Monoclinic P2Se3S from first principles

This crystal was modelled from SbSe2 (C2/m) by replacing 25% of the Se by S in an ordered pattern, then replacing Sb by P.

Method
VASP relaxed the cell in HSE06+D3, with PBE PAW potentials (P, S, Se), a 450 eV cutoff, Gaussian smearing of 0.02 eV, 25% exact exchange screened at 0.2 1/Å, and energies, forces and stresses corrected to twice the k-points along each axis by r2SCAN's change. A copy was also relaxed with r2SCAN+D3(BJ) (our DFT code).

Computing times, on virtual CPUs of a shared AMD EPYC server
Method | k-points | One run
HSE06+D3 (VASP) | 3×3×3 | not given
r2SCAN+D3(BJ) (our DFT code) | 7×7×7 | 3 min on 2 CPUs
RS-DDH (our DFT code) | 4×4×4 | 74 s on 4 CPUs
One run is the wall time to compute the 12-atom cell from scratch, at fixed geometry with those k-points, plus any analysis of its bands, orbitals and charges, which differs between methods. One run of RS-DDH (our DFT code) leaves out the run for its permittivity. Semilocal runs correct the energies, forces and stresses of HSE06+D3 (VASP) for a coarse k-mesh, and a single run's time leaves them out.

A machine-learned potential finds that this structure, once disturbed, distorts and gains at least 25 meV per atom. The formation energy's elemental references include orthorhombic P and the S8 molecule. HSE06+D3 (VASP): In tests on layered crystals, this functional mostly had a layer's own lattice within 1%, but put the layers 2 to 3% too far apart. The HSE06+D3 k-mesh is coarse, which can put its gap about 0.1 eV off.

Structure
The crystal is monoclinic (Cm). Its primitive cell in POSCAR format:
P2Se3S
1.0
-3.6543 0 0
1.8271 7.3342 -0.1207
1.8271 1.0081 -10.4955
S Se P
2 6 4
Direct
0.7951 0.4636 0.1267
0.3065 0.995 0.6179
0.1674 0.4689 0.8658
0.7148 0.0742 0.3553
0.6106 0.6462 0.5749
0.4278 0.4266 0.429
0.5178 0.0963 0.9393
0.4574 0.8294 0.0853
0.875 0.2174 0.5325
0.1546 0.8492 0.4599
0.815 0.661 0.9689
0.1583 0.2721 0.0445

Properties
Property | Method and value
Band gap (eV) | HSE06+D3 gives 1.06, r2SCAN+D3(BJ) gives 0.70
Formation energy (eV/atom) | r2SCAN+D3(BJ) gives 0.021
Volume per atom (Å³) | HSE06+D3 gives 23.40, r2SCAN+D3(BJ) gives 22.99
Harmonic-mean electron mass (m_e) | r2SCAN+D3(BJ) gives 0.326

In HSE06+D3 the gap is indirect. The machine-learned potential SevenNet-0+D3(BJ) has no result, as it relaxes the crystal to another structure.

Stability
In r2SCAN+D3(BJ) it is unstable against its elements.